Crystal record: CsRbIn2Br3F3 (R3m)

This crystal was built from Cs2Tl2Br3F3 (R3m; itself made from CsTlF3 by substitution) by replacing Tl by In, then replacing 50% of the Cs by Rb in an ordered pattern.

Structure relaxed by LDA in the program VASP. Also run on that structure: the hybrid PBEsol0 (VASP). Relaxed separately: the machine-learned potential PET-MAD-S 1.6.

Computing times, on virtual CPUs of a shared server
Method | k-points | One run
LDA (VASP) | 4×4×4 | 5.6 min on 1 CPU
PBEsol0 (VASP) | 2×2×2 | 4.8 min on 2 CPUs
PET-MAD-S 1.6 | n/a | under 1 s on 1 CPU
One run is the wall time to compute the 10-atom cell from scratch, at fixed geometry with those k-points, plus any analysis of its bands, orbitals and charges, which differs between methods.

A machine-learned potential finds that this structure, once disturbed, distorts and gains at least 22 meV per atom. The formation energy's elemental references include the Br2 molecule. In LDA, the conduction edge lies off the points of symmetry and was only roughly located, which at times puts the electron mass 10% or more off.

The crystal is trigonal (R3m). Its primitive cell in POSCAR format:
CsRbIn2Br3F3
1.0
0 -4.1807 5.6266
3.6206 2.0904 5.6266
-3.6206 2.0904 5.6266
F Br Rb Cs In
3 3 1 1 2
Direct
0.7771 0.7771 0.1786
0.7771 0.1786 0.7771
0.1786 0.7771 0.7771
0.2455 0.7344 0.2455
0.7344 0.2455 0.2455
0.2455 0.2455 0.7344
0.2419 0.2419 0.2419
0.7682 0.7682 0.7682
0.5474 0.5474 0.5474
0.9843 0.9843 0.9843

Method | Band gap (eV) | Formation energy (eV/atom) | Volume per atom (Å³) | Harmonic-mean electron mass (m_e)
LDA | 2.27 | −2.034 | 25.55 | 0.648
PBEsol0 | 3.88 | n/a | n/a | n/a
PET-MAD-S 1.6 | n/a | −2.093 | 28.05 | n/a

In LDA the gap is indirect; the valence edge is mainly In s, F p and Br p; the conduction edge is mainly In s and In p.

At 0 K, PET-MAD-S 1.6 finds it unstable, with imaginary vibration at the zone centre (down to 49i cm⁻¹).